Relaxed structures: AgAlTe2

In AgAlTe2, every Ag atom was replaced by Na or Au. Each began in the structure of AgAlTe2, and the atoms and the lattice relaxed within its symmetry.

AgAlTe2 (I-42d), relaxed in PBEsol (VASP):
{"group": "I-42d", "cell": {"a": 6.284, "c": 12.119}, "sites": [["Ag", "4a", 0, 0, 0], ["Al", "4b", 0, 0, 0.5], ["Te", "8d", 0.2348, 0.75, 0.625]]}

AgAlTe2 (I-42d), relaxed in PBEsol+D3(BJ) (GPAW):
{"group": "I-42d", "cell": {"a": 6.204, "c": 11.963}, "sites": [["Ag", "4a", 0, 0, 0], ["Al", "4b", 0, 0, 0.5], ["Te", "8d", 0.2359, 0.75, 0.625]]}

AgAlTe2 (I-42d), relaxed in optPBE-vdW (VASP):
{"group": "I-42d", "cell": {"a": 6.45, "c": 12.227}, "sites": [["Ag", "4a", 0, 0, 0], ["Al", "4b", 0, 0, 0.5], ["Te", "8d", 0.2283, 0.75, 0.625]]}

NaAlTe2 (I-42d), relaxed in PBEsol (VASP):
{"group": "I-42d", "cell": {"a": 7.188, "c": 10.221}, "sites": [["Al", "4b", 0, 0, 0.5], ["Na", "4a", 0, 0, 0], ["Te", "8d", 0.1955, 0.75, 0.625]]}

NaAlTe2 (I-42d), relaxed in PBEsol+D3(BJ) (GPAW) (doubtful: it relaxed to a cell whose proportions differ from the given one's by over 8%):
{"group": "I-42d", "cell": {"a": 7.234, "c": 9.275}, "sites": [["Al", "4b", 0, 0, 0.5], ["Na", "4a", 0, 0, 0], ["Te", "8d", 0.2004, 0.75, 0.625]]}

NaAlTe2 (I-42d), relaxed in optPBE-vdW (VASP):
{"group": "I-42d", "cell": {"a": 7.173, "c": 10.741}, "sites": [["Al", "4b", 0, 0, 0.5], ["Na", "4a", 0, 0, 0], ["Te", "8d", 0.1975, 0.75, 0.625]]}

NaAlTe2 (I-42d), relaxed in r2SCAN (GPAW):
{"group": "I-42d", "cell": {"a": 7.149, "c": 10.592}, "sites": [["Al", "4b", 0, 0, 0.5], ["Na", "4a", 0, 0, 0], ["Te", "8d", 0.1939, 0.75, 0.625]]}

NaAlTe2 (I-42d), relaxed in LDA (SIESTA):
{"group": "I-42d", "cell": {"a": 7.136, "c": 9.895}, "sites": [["Al", "4b", 0, 0, 0.5], ["Na", "4a", 0, 0, 0], ["Te", "8d", 0.1997, 0.75, 0.625]]}

AuAlTe2 (I-42d), relaxed in PBEsol (VASP):
{"group": "I-42d", "cell": {"a": 6.21, "c": 12.236}, "sites": [["Al", "4b", 0, 0, 0.5], ["Au", "4a", 0, 0, 0], ["Te", "8d", 0.2412, 0.75, 0.625]]}

AuAlTe2 (I-42d), relaxed in PBEsol+D3(BJ) (GPAW):
{"group": "I-42d", "cell": {"a": 6.142, "c": 12.094}, "sites": [["Al", "4b", 0, 0, 0.5], ["Au", "4a", 0, 0, 0], ["Te", "8d", 0.2401, 0.75, 0.625]]}

AuAlTe2 (I-42d), relaxed in optPBE-vdW (VASP):
{"group": "I-42d", "cell": {"a": 6.357, "c": 12.374}, "sites": [["Al", "4b", 0, 0, 0.5], ["Au", "4a", 0, 0, 0], ["Te", "8d", 0.2356, 0.75, 0.625]]}

AuAlTe2 (I-42d), relaxed in LDA (SIESTA):
{"group": "I-42d", "cell": {"a": 6.18, "c": 12.17}, "sites": [["Al", "4b", 0, 0, 0.5], ["Au", "4a", 0, 0, 0], ["Te", "8d", 0.2388, 0.75, 0.625]]}

NaAlTe2 (I-42d), held on the lattice of AgAlTe2, relaxed in PBEsol (VASP):
{"group": "I-42d", "cell": {"a": 6.284, "c": 12.12}, "sites": [["Al", "4b", 0, 0, 0.5], ["Na", "4a", 0, 0, 0], ["Te", "8d", 0.2117, 0.75, 0.625]]}

NaAlTe2 (I-42d), held on the lattice of AgAlTe2, relaxed in PBEsol+D3(BJ) (GPAW):
{"group": "I-42d", "cell": {"a": 6.204, "c": 11.963}, "sites": [["Al", "4b", 0, 0, 0.5], ["Na", "4a", 0, 0, 0], ["Te", "8d", 0.2149, 0.75, 0.625]]}

NaAlTe2 (I-42d), held on the lattice of AgAlTe2, relaxed in optPBE-vdW (VASP):
{"group": "I-42d", "cell": {"a": 6.451, "c": 12.227}, "sites": [["Al", "4b", 0, 0, 0.5], ["Na", "4a", 0, 0, 0], ["Te", "8d", 0.2104, 0.75, 0.625]]}

NaAlTe2 (I-42d), held on the lattice of AgAlTe2, relaxed in r2SCAN (GPAW):
{"group": "I-42d", "cell": {"a": 6.367, "c": 12.099}, "sites": [["Al", "4b", 0, 0, 0.5], ["Na", "4a", 0, 0, 0], ["Te", "8d", 0.2091, 0.75, 0.625]]}

NaAlTe2 (I-42d), held on the lattice of AgAlTe2, relaxed in LDA (SIESTA):
{"group": "I-42d", "cell": {"a": 6.223, "c": 12.029}, "sites": [["Al", "4b", 0, 0, 0.5], ["Na", "4a", 0, 0, 0], ["Te", "8d", 0.2146, 0.75, 0.625]]}
